Relaxed structures: AgCuAl

The outermost plane of Ag on both faces of a (100) film of AgCuAl was replaced by Ni, Ir or Pt. The film has 15 atoms in its cell. They relaxed, at the in-plane lattice that an earlier step gave it.

A (100) film of AgCuAl, about 8 Å thick, relaxed in PBE:
15
Lattice="3.1563 0 0 0 8.9075 0 0 0 19.3127" pbc="T T F"
Ag 1.578 4.444 6.445
Al 1.578 1.541 6.595
Cu 1.578 7.37 6.636
Cu 0 2.912 8.01
Al 0 5.995 7.984
Ag 0 0.005 8.134
Al 1.578 1.694 9.656
Ag 1.578 4.457 9.656
Cu 1.578 7.213 9.656
Ag 0 0.005 11.179
Cu 0 2.912 11.302
Al 0 5.995 11.329
Al 1.578 1.541 12.718
Cu 1.578 7.37 12.677
Ag 1.578 4.444 12.867

A (100) film of AgCuAl, about 8 Å thick, with Ni for the outermost Ag, relaxed in PBE:
15
Lattice="3.1563 0 0 0 8.9075 0 0 0 19.4227" pbc="T T F"
Cu 1.578 7.05 6.565
Al 1.578 1.944 6.693
Ni 1.578 4.402 7.01
Ag 0 8.895 7.774
Al 0 5.962 8.042
Cu 0 2.909 8.348
Al 1.578 1.314 9.711
Ag 1.578 4.609 9.711
Cu 1.578 7.467 9.711
Cu 0 2.909 11.075
Al 0 5.962 11.381
Ag 0 8.895 11.649
Ni 1.578 4.402 12.412
Al 1.578 1.944 12.73
Cu 1.578 7.05 12.857

A (100) film of AgCuAl, about 8 Å thick, with Ir for the outermost Ag, relaxed in PBE:
15
Lattice="3.1563 0 0 0 8.9075 0 0 0 19.4227" pbc="T T F"
Cu 1.578 7.077 6.428
Al 1.578 1.951 6.597
Ir 1.578 4.404 6.953
Ag 0 8.897 7.696
Al 0 6.037 7.995
Cu 0 2.814 8.397
Al 1.578 1.22 9.711
Ag 1.578 4.644 9.711
Cu 1.578 7.488 9.711
Cu 0 2.814 11.026
Al 0 6.037 11.428
Ag 0 8.897 11.726
Ir 1.578 4.404 12.47
Al 1.578 1.951 12.826
Cu 1.578 7.077 12.995

A (100) film of AgCuAl, about 8 Å thick, with Pt for the outermost Ag, relaxed in PBE:
15
Lattice="3.1563 0 0 0 8.9075 0 0 0 19.4227" pbc="T T F"
Cu 1.578 7.11 6.479
Al 1.578 1.9 6.645
Pt 1.578 4.406 6.875
Ag 0 8.892 7.747
Al 0 6.031 8.012
Cu 0 2.832 8.391
Al 1.578 1.263 9.711
Ag 1.578 4.64 9.711
Cu 1.578 7.469 9.711
Cu 0 2.832 11.032
Al 0 6.031 11.41
Ag 0 8.892 11.676
Pt 1.578 4.406 12.547
Al 1.578 1.9 12.778
Cu 1.578 7.11 12.944
